ScPd2Ga (P4/mmm)

The starting structure is a calculated one from the Alexandria database (agm001136458).

Structure relaxed by r2SCAN in our DFT code. Relaxed separately: the hybrid HSE06 (our DFT code).

Computing times, on virtual CPUs of a shared AMD EPYC server
Method | k-points | One run
r2SCAN (our DFT code) | 11×11×6 | 30 s on 1 CPU
r2SCAN (VASP) | 11×11×6 | not given
SCAN (VASP) | 11×11×6 | not given
TM (VASP) | 11×11×6 | not given
HSE06 (our DFT code) | 9×9×5 | 41 s on 2 CPUs
HSE12 (our DFT code) | 9×9×5 | 44 s on 2 CPUs
One run is the wall time to compute the 4-atom cell from scratch, at fixed geometry with those k-points, plus any analysis of its bands, orbitals and charges, which differs between methods.

The plasma energy is the unscreened one, from the bands' slopes on the Fermi surface, which was sampled on a fine grid of its own, and not on the k-mesh. It is not the plasmon's energy, which is shifted by transitions between bands. Among metals that have been measured, Drude fits to optical data mostly come within 10% of such values for simple and noble metals. They are up to about 40% lower for transition metals and their compounds, and lower still for strongly correlated ones. The mean over directions is a root mean square. The product ρλ of resistivity and mean free path follows from the Fermi surface alone, which was sampled on a fine grid of its own, and not on the k-mesh. It assumes one mean free path λ for all electrons, and gives neither ρ nor λ by itself. The smaller it is, the less resistivity a thin film's or wire's surfaces add. As a guide to real films it is rough: among metals that have been measured, fits to resistivity against thickness match it for some, and are larger for most, at times tenfold. The mean over directions is a harmonic one. HSE06 tends to make a metal's bands too wide and its moments too large, so a GGA is often nearer to measurement.

The crystal is tetragonal (P4/mmm). Its primitive cell in extended XYZ format, in Å:
4
Lattice="3.2894 0 0 0 3.2894 0 0 0 5.9771" pbc="T T T"
Sc 0 0 0
Ga 0 0 2.989
Pd 1.645 1.645 1.585
Pd 1.645 1.645 4.392

Property | r2SCAN | HSE06
Formation energy (eV/atom) | −0.792 | −0.945
Volume per atom (Å³) | 16.17 | 16.26
Drude plasma energy (mean over directions), in eV | 5.31 | n/a
Resistivity times mean free path, ρλ (mean over directions), in 10⁻¹⁶ Ω m² | 11.0 | n/a

It has no band gap in r2SCAN. It has none in HSE06 or HSE12 either.

A sample of this composition has been made, with a cell that fits Fm-3m (Authors not shown, Z. Naturforsch. B, znb-2017-0084, 2017).

At 0 K, PBEsol in our DFT code finds an imaginary vibration in a supercell of 128 atoms, which may only come from too few k-points, though HSE06 finds no imaginary vibration at the zone centre.